Relaxed structures: CaF2

In CaF2, a fraction x of the Ca atoms was replaced by Pb. Every composition used one cell of 12 atoms with 4 of these sites, and the atoms and the lattice relaxed.

Ca3PbF8 (Pm-3m), relaxed in r2SCAN (VASP):
{"group": "Pm-3m", "cell": {"a": 5.576}, "sites": [["Ca", "3c", 0, 0.5, 0.5], ["F", "8g", 0.2589, 0.2589, 0.2589], ["Pb", "1a", 0, 0, 0]]}

Ca3PbF8 (Pm-3m), relaxed in PBEsol (VASP):
{"group": "Pm-3m", "cell": {"a": 5.552}, "sites": [["Ca", "3c", 0, 0.5, 0.5], ["F", "8g", 0.2589, 0.2589, 0.2589], ["Pb", "1a", 0, 0, 0]]}

Ca3PbF8 (Pm-3m), relaxed in rMS-RPBEl (VASP):
{"group": "Pm-3m", "cell": {"a": 5.697}, "sites": [["Ca", "3c", 0, 0.5, 0.5], ["F", "8g", 0.2578, 0.2578, 0.2578], ["Pb", "1a", 0, 0, 0]]}

CaPbF4 (P4/mmm), relaxed in LDA (Quantum ESPRESSO):
{"group": "P4/mmm", "cell": {"a": 3.906, "c": 5.667}, "sites": [["Ca", "1d", 0.5, 0.5, 0.5], ["F", "4i", 0, 0.5, 0.2705], ["Pb", "1a", 0, 0, 0]]}

CaPbF4 (P4/mmm), relaxed in rMS-RPBEl (VASP):
{"group": "P4/mmm", "cell": {"a": 4.084, "c": 5.867}, "sites": [["Ca", "1d", 0.5, 0.5, 0.5], ["F", "4i", 0, 0.5, 0.2664], ["Pb", "1a", 0, 0, 0]]}

CaPb3F8 (Pm-3m), relaxed in PBEsol (VASP):
{"group": "Pm-3m", "cell": {"a": 5.78}, "sites": [["Ca", "1b", 0.5, 0.5, 0.5], ["F", "8g", 0.2598, 0.2598, 0.2598], ["Pb", "3d", 0, 0, 0.5]]}

CaPb3F8 (Pm-3m), relaxed in rMS-RPBEl (VASP):
{"group": "Pm-3m", "cell": {"a": 5.913}, "sites": [["Ca", "1b", 0.5, 0.5, 0.5], ["F", "8g", 0.2585, 0.2585, 0.2585], ["Pb", "3d", 0, 0, 0.5]]}

PbF2 (Fm-3m), relaxed in r2SCAN (VASP):
{"group": "Fm-3m", "cell": {"a": 5.919}, "sites": [["F", "8c", 0.25, 0.25, 0.25], ["Pb", "4a", 0, 0, 0]]}

PbF2 (Fm-3m), relaxed in rMS-RPBEl (VASP):
{"group": "Fm-3m", "cell": {"a": 6.018}, "sites": [["F", "8c", 0.25, 0.25, 0.25], ["Pb", "4a", 0, 0, 0]]}
